Monoclinic VPt3S8 from first principles

VPt3S8 was derived from TaPt3Se8 (P2/m; itself made from PtSe2 by substitution) by replacing Ta by V, then replacing Se by S.

Method
We optimised the atoms and lattice with plane-wave PBE+D3(BJ) in VASP, keeping the symmetry.

Computing times, on virtual CPUs of a shared server
Method | k-points | One run
PBE+D3(BJ) (VASP) | 7×9×3 | 3.5 min on 8 CPUs
One run is the wall time to compute the 12-atom cell from scratch, at fixed geometry with those k-points, plus any analysis of its bands, orbitals and charges, which differs between methods.

The density of states is a broadened average over interpolated bands, and can be 20% or more from the value at the Fermi level itself. The formation energy's elemental references include the S8 molecule. The spins were started parallel, and another order may lie lower.

Structure
The crystal is monoclinic (P2/m). Its primitive cell in extended XYZ format, in Å:
12
Lattice="0.0237 0 -4.9158 0 3.5034 0 12.1497 0 0.056" pbc="T T T"
S 8.081 1.752 -1.238
S 7.057 0 -3.564
S 5.116 0 -1.296
S 4.093 1.752 -3.622
S 2.049 1.752 -1.237
S 1.061 0 -3.678
S 11.113 0 -1.181
S 10.125 1.752 -3.623
V 6.075 1.752 0.028
Pt 9.086 0 -4.864
Pt 3.088 0 0.004
Pt 0 1.752 0

Properties
Method | Formation energy (eV/atom) | Spin moment per atom (μB) | Volume per atom (Å³) | Density of states within 0.4 eV of E_F (states/eV per atom)
PBE+D3(BJ) | −0.525 | 0.10 | 17.44 | 0.34

It has no band gap in PBE+D3(BJ), and the states at the Fermi level are mainly V d and S p.